Relaxed structures: TiPtNiZn

In TiPtNiZn, every Ni atom was replaced by Cu, Rh or Au. Each began in the structure of TiPtNiZn, and the atoms and the lattice relaxed within its symmetry.

TiPtNiZn (I-4m2), relaxed in vdW-DF (SIESTA):
{"group": "I-4m2", "cell": {"a": 3.968, "c": 7.357}, "sites": [["Ni", "2d", 0, 0.5, 0.75], ["Pt", "2c", 0, 0.5, 0.25], ["Ti", "2a", 0, 0, 0], ["Zn", "2b", 0, 0, 0.5]]}

TiPtCuZn (started in I-4m2), unstable to distortion according to a learned potential, relaxed in PBEsol (our DFT code):
{"group": "F-43m", "cell": {"a": 6.059}, "sites": [["Cu", "4c", 0.25, 0.25, 0.25], ["Pt", "4d", 0.25, 0.25, 0.75], ["Ti", "4a", 0, 0, 0], ["Zn", "4b", 0, 0, 0.5]]}

TiPtCuZn (I-4m2), unstable to distortion according to a learned potential, relaxed in vdW-DF (SIESTA):
{"group": "I-4m2", "cell": {"a": 4.409, "c": 6.234}, "sites": [["Cu", "2d", 0, 0.5, 0.75], ["Pt", "2c", 0, 0.5, 0.25], ["Ti", "2a", 0, 0, 0], ["Zn", "2b", 0, 0, 0.5]]}

TiPtRhZn (I-4m2), relaxed in vdW-DF (SIESTA):
{"group": "I-4m2", "cell": {"a": 4.152, "c": 7.071}, "sites": [["Pt", "2c", 0, 0.5, 0.25], ["Rh", "2d", 0, 0.5, 0.75], ["Ti", "2a", 0, 0, 0], ["Zn", "2b", 0, 0, 0.5]]}

TiPtAuZn (started in I-4m2), unstable to distortion according to a learned potential, relaxed in PBEsol (our DFT code):
{"group": "F-43m", "cell": {"a": 6.255}, "sites": [["Au", "4d", 0.25, 0.25, 0.75], ["Pt", "4c", 0.25, 0.25, 0.25], ["Ti", "4a", 0, 0, 0], ["Zn", "4b", 0, 0, 0.5]]}

TiPtAuZn (started in I-4m2), unstable to distortion according to a learned potential, relaxed in vdW-DF (SIESTA):
{"group": "F-43m", "cell": {"a": 6.435}, "sites": [["Au", "4d", 0.25, 0.25, 0.75], ["Pt", "4c", 0.25, 0.25, 0.25], ["Ti", "4a", 0, 0, 0], ["Zn", "4b", 0, 0, 0.5]]}

TiPtRhZn (I-4m2), held on the lattice of TiPtNiZn, relaxed in r2SCAN (our DFT code):
{"group": "I-4m2", "cell": {"a": 3.85, "c": 7.297}, "sites": [["Pt", "2c", 0, 0.5, 0.25], ["Rh", "2d", 0, 0.5, 0.75], ["Ti", "2a", 0, 0, 0], ["Zn", "2b", 0, 0, 0.5]]}

TiPtRhZn (I-4m2), held on the lattice of TiPtNiZn, relaxed in PBEsol (our DFT code):
{"group": "I-4m2", "cell": {"a": 3.819, "c": 7.3}, "sites": [["Pt", "2c", 0, 0.5, 0.25], ["Rh", "2d", 0, 0.5, 0.75], ["Ti", "2a", 0, 0, 0], ["Zn", "2b", 0, 0, 0.5]]}

TiPtRhZn (I-4m2), held on the lattice of TiPtNiZn, relaxed in vdW-DF (SIESTA):
{"group": "I-4m2", "cell": {"a": 3.968, "c": 7.357}, "sites": [["Pt", "2c", 0, 0.5, 0.25], ["Rh", "2d", 0, 0.5, 0.75], ["Ti", "2a", 0, 0, 0], ["Zn", "2b", 0, 0, 0.5]]}
